Rb2Co2Si2O7 (P-31m)

The starting structure is that of K2Mg2Si2O7 (P-31m), with Mg replaced by Co, and K replaced by Rb.

VASP relaxed the atoms and the lattice in PBE+U, with PBE PAW potentials (O, Si, Co, Rb_sv), a 520 eV cutoff, Gaussian smearing of 0.05 eV, U = 3.32 eV on Co d and 5×5×4 k-points along the computed cell's own vectors. r2SCAN was run once at that geometry, with no U, from the same starting spins. The spins are collinear and spin–orbit coupling is left out, so no moment has an orbital part. An atom's moment is the part within a sphere round it, so the atoms' moments needn't add up to the cell's. In a test, such moments on V to Ni lay typically 0.2 to 0.4 μB from measured ordered moments. In a test, a search of spin orders like the one below ended with antiparallel spins for three in four known antiferromagnets, and with parallel ones for seven in eight ferromagnets.

Computing times, on virtual CPUs of a shared Intel Xeon server
Method | k-points | Work | Runs | Total CPU time
PBE+U (VASP) | 5×5×4 | 1 cell of 13 atoms, relaxed | 6 | 77 min
r2SCAN (VASP) | 5×5×4 | 1 cell of 13 atoms, fixed geometry | 1 | 8.7 min
A total includes any relaxation, mostly from another method's geometry, and further runs for band edges, spin states, other properties or references, whose cells and meshes can differ.

The PBE+U formation energy is against the pure elements, each relaxed by the same method but with no U on Co. It includes the fitted corrections of Wang et al. (2021) that the Materials Project uses: −0.687 eV for each O and −1.638 eV for each Co. In a test on known compounds, such values lay typically 0.05 eV per atom from measured enthalpies, and over 0.18 in one case of ten. It doesn't show whether the crystal is stable against other compounds.

The crystal is trigonal, P-31m (No. 162), with a = 5.230 Å, c = 6.728 Å. These and the sites are of the conventional cell, and the computed one has 13 atoms.

Element | Site | Position | Spin moment in PBE+U (μB) | Spin moment in r2SCAN (μB)
O | 1b | 0, 0, 1/2 | 0.01 | 0.01
O | 6k | 0, 0.6956, 0.1782 | 0.07 | 0.08
Si | 2e | 0, 0, 0.2404 | 0.01 | 0.01
Co | 2c | 1/3, 2/3, 0 | 2.74 | 2.71
Rb | 2d | 1/3, 2/3, 1/2 | 0.00 | 0.00

Property | Method and value
Net spin moment of the 13-atom cell | PBE+U gives 6.00 μB, r2SCAN gives 6.00 μB
Formation energy | PBE+U gives −2.178 eV/atom
Volume | PBE+U gives 12.26 Å³ per atom

In PBE+U the state given has parallel spins, and a gap at the computed k-points. Its spins started with sizes of 4 μB on Co. The crystal was first relaxed from a start with parallel spins, and two other patterns of signs were then tried at that geometry. The first state is the one given. The nearest other had antiparallel spins that cancel, and lay within 1 meV per atom of Co of it, above or below. So small a difference leaves the true order open. The relaxation kept the symmetry of the atoms and their starting spins. Any distortions of under 0.02 Å were then averaged out.